Crystal record: K2TeCl4I2 (I4/mmm)

K2TeCl4I2 was built from Cs2TeCl4I2 (I4/mmm) by replacing Cs by K.

Method
r2SCAN: meta-GGA DFT (VASP), gave the structure
HSE06: hybrid DFT (VASP), at the r2SCAN geometry
PBEsol: plane-wave DFT (VASP), relaxed for itself

Computing times, on virtual CPUs of a shared Intel Xeon server
Method | k-points | One run
r2SCAN (VASP) | 6×6×6 | not given
r2SCAN (GPAW) | 6×6×6 | 5.9 min on 6 CPUs
PBEsol (VASP) | 6×6×6 | not given
LAK (VASP) | 6×6×6 | not given
HSE06 (VASP) | 6×6×6 | not given
DD-RSH-CAM (VASP) | 4×4×4 | not given
One run is the wall time to compute the 9-atom cell from scratch, at fixed geometry with those k-points, plus any analysis of its bands, orbitals and charges, which differs between methods. HSE06 (VASP) takes its exact exchange from every second k-point along each axis. One run of DD-RSH-CAM (VASP) leaves out the run for its permittivity.

Spin-orbit coupling is left out of the properties listed below, though the crystal holds I and Te. The formation energy's elemental references include the I2 molecule.

Structure
The crystal is tetragonal (I4/mmm). Its primitive cell in fractional coordinates:
a, b, c = 7.668, 7.668, 7.668 Å; α, β, γ = 121.71°, 121.71°, 87.07°
Cl 0.2409 0.2409 0.4818
Cl 0.7591 0.7591 0.5182
Cl 0.2409 0.7591 0
Cl 0.7591 0.2409 0
Te 0 0 0
I 0.2643 0.2643 0
I 0.7357 0.7357 0
K 0.75 0.25 0.5
K 0.25 0.75 0.5

K has 4 I at 3.74 Å; Te has 4 Cl at 2.54 and 2 I at 2.94 Å.

Properties
Property | r2SCAN | HSE06 | PBEsol
Band gap (eV) | 1.86 | 2.24 | 1.55
Formation energy (eV/atom) | −1.265 | n/a | −1.159
Volume per atom (Å³) | 34.46 | n/a | 33.24
Harmonic-mean electron mass (m_e) | 0.466 | n/a | n/a
Harmonic-mean hole mass (m_e) | 0.94 | n/a | n/a

In r2SCAN the gap is indirect; the valence edge is mainly I p and Cl p; the conduction edge is mainly Te p and I p. Local-orbital LDA in the program SIESTA disagrees on the volume per atom, giving 29.69 Å³. The hybrid DD-RSH-CAM in the program VASP disagrees on the band gap, giving 2.95 eV.

Stability
At 0 K, PBEsol finds a vibration that is very soft or unstable.